Cubic TiCu2Ni from first principles

TiCu2Ni was built from TiCu2Al (Fm-3m) by replacing Al by Ni.

Our DFT code relaxed the cell in r2SCAN, with our DFT code's soft PAW datasets, plane waves to 500 eV, Gaussian smearing of 0.1 eV. A copy was also relaxed with the hybrid HSE06 (our DFT code) and the machine-learned potential PET-OMat-S.

Computing times, on virtual CPUs of a shared Intel Xeon server
Method | k-points | One run
r2SCAN (our DFT code) | 12×12×12 | 48 s on 1 CPU
r2SCAN (VASP) | 12×12×12 | not given
LAK (VASP) | 12×12×12 | not given
r2SCAN-L (VASP) | 12×12×12 | not given
HISS (our DFT code) | 10×10×10 | 50 s on 6 CPUs
HSE06 (our DFT code) | 10×10×10 | 45 s on 6 CPUs
RPA@PBEsol (VASP) | n/a | not given
PET-OMat-S | n/a | under 1 s on 1 CPU
PBEsol+DMFT (w2dynamics) | 18×18×18 | not given
One run is the wall time to compute the 4-atom cell from scratch, at fixed geometry with those k-points, plus any analysis of its bands, orbitals and charges, which differs between methods. The RPA's time for a cell covers about twenty starts of its program, on the primitive cell and several k-meshes, which count as one run. DMFT's k-points and times are for primitive cells, which can have fewer atoms, and one run covers its bands and all the iterations of its loop.

A machine-learned potential finds that this structure, once disturbed, distorts and gains at least 146 meV per atom. The properties listed below are for a state with no moment on Ni. The Fermi velocity is from interpolated bands, which at times puts it 10 to 20% too low. HSE06 tends to make a metal's bands too wide and its moments too large, so a GGA is often nearer to measurement. The density of states is a broadened average over interpolated bands, and can be 20% or more from the value at the Fermi level itself.

{"space_group": "Fm-3m (No. 225)", "abc_angstrom": [5.817, 5.817, 5.817], "angles": [90, 90, 90], "sites": [["Ni", "4b", 0, 0, 0.5], ["Ti", "4a", 0, 0, 0], ["Cu", "8c", 0.25, 0.25, 0.25]]}

Property | Method and value
Formation energy (eV/atom) | r2SCAN gives −0.076, HSE06 gives 0.023, PET-OMat-S gives −0.091
Volume per atom (Å³) | r2SCAN gives 12.30, HSE06 gives 12.49, PET-OMat-S gives 12.63
Density of states at E_F (states/eV per atom) | r2SCAN gives 1.08, HSE06 gives 0.95
Highest phonon at Γ (cm⁻¹) | r2SCAN gives 273, PET-OMat-S gives 259
Mean Fermi velocity (10⁵ m/s) | r2SCAN gives 2.9, HSE06 gives 3.6

It has no band gap in r2SCAN, and the states at the Fermi level are mainly Ti d and Ni d. It has none in HISS or HSE06 either. Dynamical mean-field theory (PBEsol+DMFT in w2dynamics; U = 8.5 eV and J = 0.93 eV on Ni d; U = 3.7 eV and J = 0.57 eV on Ti d) describes the paramagnet at 600 K. Such results depend on U and J. The paramagnet is a Fermi liquid. It has a mass enhancement of 1.3 and no large unscreened d moment.

At 0 K, r2SCAN finds no imaginary vibration at the zone centre, though PBEsol in our DFT code finds it unstable against strain. The RPA's numerical error is about 5 meV per atom in a crystal with a clear gap and 15 in one without (40 in a magnetic metal), or at times three times that, so it doesn't resolve smaller differences. Its formation energies count from magnetic elements whose own energies can be 0.1 to 0.2 eV per atom off. In RPA@PBEsol (VASP), at the r2SCAN geometry and so with some strain energy, this crystal's formation energy from the elements is −0.092 eV/atom.